Relaxed structures: CrPt5

In CrPt5, every Cr atom was replaced by Fe or W. Each began in the structure of CrPt5, and the atoms and the lattice relaxed within its symmetry.

CrPt5 (P4/mmm), spin-polarized, relaxed in r2SCAN (VASP):
{"group": "P4/mmm", "cell": {"a": 2.771, "c": 11.763}, "sites": [["Cr", "1a", 0, 0, 0], ["Pt", "1d", 0.5, 0.5, 0.5], ["Pt", "2g", 0, 0, 0.3297], ["Pt", "2h", 0.5, 0.5, 0.1539]]}

CrPt5 (P4/mmm), spin-polarized, relaxed in TM (VASP):
{"group": "P4/mmm", "cell": {"a": 2.712, "c": 11.788}, "sites": [["Cr", "1a", 0, 0, 0], ["Pt", "1d", 0.5, 0.5, 0.5], ["Pt", "2g", 0, 0, 0.3277], ["Pt", "2h", 0.5, 0.5, 0.1508]]}

CrPt5 (P4/mmm), spin-polarized, relaxed in optB88-vdW (SIESTA):
{"group": "P4/mmm", "cell": {"a": 2.753, "c": 11.954}, "sites": [["Cr", "1a", 0, 0, 0], ["Pt", "1d", 0.5, 0.5, 0.5], ["Pt", "2g", 0, 0, 0.3266], ["Pt", "2h", 0.5, 0.5, 0.1482]]}

FePt5 (P4/mmm), spin-polarized, relaxed in r2SCAN (VASP):
{"group": "P4/mmm", "cell": {"a": 2.749, "c": 11.821}, "sites": [["Fe", "1a", 0, 0, 0], ["Pt", "1d", 0.5, 0.5, 0.5], ["Pt", "2g", 0, 0, 0.3292], ["Pt", "2h", 0.5, 0.5, 0.1531]]}

FePt5 (P4/mmm), spin-polarized, relaxed in TM (VASP):
{"group": "P4/mmm", "cell": {"a": 2.731, "c": 11.708}, "sites": [["Fe", "1a", 0, 0, 0], ["Pt", "1d", 0.5, 0.5, 0.5], ["Pt", "2g", 0, 0, 0.3288], ["Pt", "2h", 0.5, 0.5, 0.1534]]}

WPt5 (P4/mmm), relaxed in TM (VASP):
{"group": "P4/mmm", "cell": {"a": 2.75, "c": 11.993}, "sites": [["Pt", "1d", 0.5, 0.5, 0.5], ["Pt", "2g", 0, 0, 0.3337], ["Pt", "2h", 0.5, 0.5, 0.1607], ["W", "1a", 0, 0, 0]]}

WPt5 (P4/mmm), relaxed in optB88-vdW (SIESTA):
{"group": "P4/mmm", "cell": {"a": 2.798, "c": 12.11}, "sites": [["Pt", "1d", 0.5, 0.5, 0.5], ["Pt", "2g", 0, 0, 0.3328], ["Pt", "2h", 0.5, 0.5, 0.1581], ["W", "1a", 0, 0, 0]]}

WPt5 (P4/mmm), held on the lattice of CrPt5, relaxed in r2SCAN (VASP):
{"group": "P4/mmm", "cell": {"a": 2.771, "c": 11.763}, "sites": [["Pt", "1d", 0.5, 0.5, 0.5], ["Pt", "2g", 0, 0, 0.334], ["Pt", "2h", 0.5, 0.5, 0.1598], ["W", "1a", 0, 0, 0]]}

WPt5 (P4/mmm), held on the lattice of CrPt5, relaxed in PBEsol (VASP):
{"group": "P4/mmm", "cell": {"a": 2.707, "c": 11.771}, "sites": [["Pt", "1d", 0.5, 0.5, 0.5], ["Pt", "2g", 0, 0, 0.3338], ["Pt", "2h", 0.5, 0.5, 0.1614], ["W", "1a", 0, 0, 0]]}

WPt5 (P4/mmm), held on the lattice of CrPt5, relaxed in TM (VASP):
{"group": "P4/mmm", "cell": {"a": 2.712, "c": 11.789}, "sites": [["Pt", "1d", 0.5, 0.5, 0.5], ["Pt", "2g", 0, 0, 0.3339], ["Pt", "2h", 0.5, 0.5, 0.162], ["W", "1a", 0, 0, 0]]}
